Relaxed structures: In3GaO6

In In3GaO6, one Ga atom in 4 was replaced by Al, Ti or Zn. All runs used one cell of 40 atoms, in which the atoms and the lattice relaxed.

Ti substituting for Ga in In3GaO6 (R3), 1 in 4, relaxed in PBE (VASP):
{"group": "R3", "cell": {"a": 10.952, "c": 14.51}, "sites": [["Ga", "9b", 0.001, 0.5005, 0.3532], ["In", "3a", 0, 0, 0.1358], ["In", "3a", 0, 0, 0.6423], ["In", "3a", 0, 0, 0.8572], ["In", "9b", 0.0033, 0.5033, 0.8594], ["In", "9b", 0.0038, 0.5022, 0.6415], ["In", "9b", 0.1669, 0.8322, 0.4735], ["O", "9b", 0.005, 0.3582, 0.2537], ["O", "9b", 0.0068, 0.1885, 0.0823], ["O", "9b", 0.007, 0.6871, 0.0822], ["O", "9b", 0.014, 0.1617, 0.7487], ["O", "9b", 0.0211, 0.8293, 0.5867], ["O", "9b", 0.142, 0.1406, 0.2536], ["O", "9b", 0.1632, 0.0156, 0.4137], ["O", "9b", 0.1723, 0.6942, 0.5881], ["Ti", "3a", 0, 0, 0.3548]]}

Zn substituting for Ga in In3GaO6 (R3), 1 in 4, spin-polarized, relaxed in PBE (VASP):
{"group": "R3", "cell": {"a": 10.931, "c": 14.483}, "sites": [["Ga", "9b", 0.0001, 0.4998, 0.3527], ["In", "3a", 0, 0, 0.1404], ["In", "3a", 0, 0, 0.6429], ["In", "3a", 0, 0, 0.8582], ["In", "9b", 0.1664, 0.3349, 0.1909], ["In", "9b", 0.1667, 0.8333, 0.9762], ["In", "9b", 0.1673, 0.8325, 0.4725], ["O", "9b", 0.0026, 0.3584, 0.2547], ["O", "9b", 0.003, 0.8551, 0.2508], ["O", "9b", 0.0043, 0.1845, 0.0819], ["O", "9b", 0.0048, 0.685, 0.0813], ["O", "9b", 0.0148, 0.1612, 0.749], ["O", "9b", 0.0222, 0.8306, 0.587], ["O", "9b", 0.1699, 0.6915, 0.5872], ["O", "9b", 0.1746, 0.4871, 0.0837], ["Zn", "3a", 0, 0, 0.3549]]}
